Relaxed structures: GeTe

In GeTe, one Ge atom in 27 was replaced by Nb or Re. All runs used one cell of 54 atoms, in which the atoms and the lattice relaxed.

GeTe (R3m), relaxed in HSE06:
{"group": "R3m", "cell": {"a": 4.177, "c": 11.078}, "sites": [["Ge", "3a", 0, 0, 0.9996], ["Te", "3a", 0, 0, 0.537]]}

GeTe (R3m), relaxed in PBEsol:
{"group": "R3m", "cell": {"a": 4.163, "c": 10.647}, "sites": [["Ge", "3a", 0, 0, 0.003], ["Te", "3a", 0, 0, 0.5336]]}

GeTe (R3m), relaxed in r2SCAN:
{"group": "R3m", "cell": {"a": 4.186, "c": 11.195}, "sites": [["Ge", "3a", 0, 0, 0.0015], ["Te", "3a", 0, 0, 0.4619]]}

Nb substituting for Ge in GeTe (R3m), 1 in 27, spin-polarized, relaxed in HSE06:
{"group": "R3m", "cell": {"a": 12.514, "c": 33.122}, "sites": [["Ge", "3a", 0, 0, 0.0002], ["Ge", "3a", 0, 0, 0.6679], ["Ge", "9b", 0.1108, 0.2217, 0.4446], ["Ge", "9b", 0.1109, 0.2217, 0.778], ["Ge", "9b", 0.1109, 0.5554, 0.7777], ["Ge", "9b", 0.2194, 0.1097, 0.5566], ["Ge", "9b", 0.2214, 0.4428, 0.8871], ["Ge", "9b", 0.2221, 0.4443, 0.5557], ["Ge", "18c", 0.0003, 0.3352, 0.6675], ["Nb", "3a", 0, 0, 0.3248], ["Te", "3a", 0, 0, 0.1545], ["Te", "3a", 0, 0, 0.4898], ["Te", "3a", 0, 0, 0.8216], ["Te", "9b", 0.1057, 0.2114, 0.2656], ["Te", "9b", 0.1104, 0.5552, 0.5987], ["Te", "9b", 0.111, 0.2221, 0.5996], ["Te", "9b", 0.2166, 0.1083, 0.3749], ["Te", "9b", 0.2217, 0.4434, 0.3773], ["Te", "9b", 0.222, 0.111, 0.0437], ["Te", "18c", 0.0001, 0.3335, 0.8213]]}

Nb substituting for Ge in GeTe (R3m), 1 in 27, spin-polarized, relaxed in PBEsol:
{"group": "R3m", "cell": {"a": 12.448, "c": 31.911}, "sites": [["Ge", "3a", 0, 0, 0.6664], ["Ge", "3a", 0, 0, 0.9987], ["Ge", "9b", 0.1105, 0.5552, 0.7763], ["Ge", "9b", 0.1105, 0.2211, 0.4434], ["Ge", "9b", 0.1109, 0.2218, 0.7767], ["Ge", "9b", 0.2208, 0.4416, 0.8855], ["Ge", "9b", 0.2209, 0.1105, 0.5556], ["Ge", "9b", 0.2221, 0.4441, 0.5547], ["Ge", "18c", 0.0016, 0.3338, 0.9994], ["Nb", "3a", 0, 0, 0.3257], ["Te", "3a", 0, 0, 0.1553], ["Te", "3a", 0, 0, 0.491], ["Te", "3a", 0, 0, 0.8226], ["Te", "9b", 0.1049, 0.2098, 0.2672], ["Te", "9b", 0.1103, 0.5552, 0.2679], ["Te", "9b", 0.1104, 0.5552, 0.5998], ["Te", "9b", 0.2142, 0.1071, 0.3763], ["Te", "9b", 0.2218, 0.4436, 0.3784], ["Te", "9b", 0.2221, 0.4442, 0.7111], ["Te", "18c", 0.0001, 0.3328, 0.156]]}

Nb substituting for Ge in GeTe (R3m), 1 in 27, spin-polarized, relaxed in r2SCAN:
{"group": "R3m", "cell": {"a": 12.539, "c": 33.495}, "sites": [["Ge", "3a", 0, 0, 0.0008], ["Ge", "3a", 0, 0, 0.6683], ["Ge", "9b", 0.1107, 0.2214, 0.4451], ["Ge", "9b", 0.1108, 0.2217, 0.7784], ["Ge", "9b", 0.111, 0.5555, 0.7782], ["Ge", "9b", 0.2197, 0.1098, 0.557], ["Ge", "9b", 0.2212, 0.4424, 0.8873], ["Ge", "9b", 0.2221, 0.4441, 0.5561], ["Ge", "18c", 0.0008, 0.3351, 0.6678], ["Nb", "3a", 0, 0, 0.3247], ["Te", "3a", 0, 0, 0.1542], ["Te", "3a", 0, 0, 0.4895], ["Te", "3a", 0, 0, 0.8213], ["Te", "9b", 0.1055, 0.211, 0.2653], ["Te", "9b", 0.1104, 0.5552, 0.5983], ["Te", "9b", 0.111, 0.222, 0.5993], ["Te", "9b", 0.2163, 0.1081, 0.3741], ["Te", "9b", 0.2217, 0.4434, 0.377], ["Te", "9b", 0.2219, 0.1109, 0.0436], ["Te", "18c", 0.0001, 0.3333, 0.1544]]}

Re substituting for Ge in GeTe (R3m), 1 in 27, spin-polarized, relaxed in HSE06:
{"group": "R3m", "cell": {"a": 12.468, "c": 33.021}, "sites": [["Ge", "3a", 0, 0, 0.6679], ["Ge", "3a", 0, 0, 0.9997], ["Ge", "9b", 0.11, 0.22, 0.4444], ["Ge", "9b", 0.1106, 0.5553, 0.7772], ["Ge", "9b", 0.111, 0.5555, 0.4447], ["Ge", "9b", 0.222, 0.4439, 0.8877], ["Ge", "9b", 0.222, 0.444, 0.2246], ["Ge", "9b", 0.222, 0.4441, 0.5555], ["Ge", "18c", 0.0008, 0.3337, 0.0003], ["Re", "3a", 0, 0, 0.3252], ["Te", "3a", 0, 0, 0.1537], ["Te", "3a", 0, 0, 0.4912], ["Te", "3a", 0, 0, 0.8217], ["Te", "9b", 0.1008, 0.2016, 0.2689], ["Te", "9b", 0.1104, 0.5552, 0.5986], ["Te", "9b", 0.111, 0.222, 0.6002], ["Te", "9b", 0.2057, 0.1029, 0.371], ["Te", "9b", 0.2216, 0.4431, 0.3775], ["Te", "9b", 0.2222, 0.4444, 0.7102], ["Te", "18c", 0.0007, 0.3334, 0.1547]]}

Re substituting for Ge in GeTe (R3m), 1 in 27, spin-polarized, relaxed in PBEsol:
{"group": "R3m", "cell": {"a": 12.406, "c": 31.812}, "sites": [["Ge", "3a", 0, 0, 0.002], ["Ge", "3a", 0, 0, 0.3334], ["Ge", "9b", 0.1085, 0.5543, 0.4482], ["Ge", "9b", 0.109, 0.5545, 0.1095], ["Ge", "9b", 0.1108, 0.5554, 0.7787], ["Ge", "9b", 0.2184, 0.1092, 0.5567], ["Ge", "9b", 0.2218, 0.4436, 0.5573], ["Ge", "9b", 0.222, 0.444, 0.89], ["Ge", "18c", 0.0003, 0.332, 0.6676], ["Re", "3a", 0, 0, 0.6748], ["Te", "3a", 0, 0, 0.1774], ["Te", "3a", 0, 0, 0.5075], ["Te", "3a", 0, 0, 0.8454], ["Te", "9b", 0.1012, 0.2024, 0.6269], ["Te", "9b", 0.1099, 0.555, 0.9548], ["Te", "9b", 0.1103, 0.5552, 0.6226], ["Te", "9b", 0.1991, 0.0995, 0.7306], ["Te", "9b", 0.2216, 0.4432, 0.0646], ["Te", "9b", 0.2216, 0.4432, 0.7336], ["Te", "18c", 0.0012, 0.3334, 0.5105]]}

Re substituting for Ge in GeTe (R3m), 1 in 27, spin-polarized, relaxed in r2SCAN:
{"group": "R3m", "cell": {"a": 12.49, "c": 33.387}, "sites": [["Ge", "3a", 0, 0, 0.3318], ["Ge", "3a", 0, 0, 0.9998], ["Ge", "9b", 0.1101, 0.555, 0.1083], ["Ge", "9b", 0.1103, 0.5552, 0.4453], ["Ge", "9b", 0.1105, 0.5552, 0.7776], ["Ge", "9b", 0.2197, 0.1099, 0.5551], ["Ge", "9b", 0.222, 0.444, 0.5556], ["Ge", "9b", 0.2221, 0.4443, 0.8883], ["Ge", "18c", 0, 0.3333, 0.9996], ["Re", "3a", 0, 0, 0.6748], ["Te", "3a", 0, 0, 0.1786], ["Te", "3a", 0, 0, 0.5091], ["Te", "3a", 0, 0, 0.8465], ["Te", "9b", 0.1026, 0.2052, 0.6299], ["Te", "9b", 0.1099, 0.555, 0.9562], ["Te", "9b", 0.111, 0.5555, 0.6235], ["Te", "9b", 0.2017, 0.1009, 0.7313], ["Te", "9b", 0.2219, 0.4438, 0.7351], ["Te", "9b", 0.2219, 0.111, 0.4001], ["Te", "18c", 0.0001, 0.334, 0.1788]]}
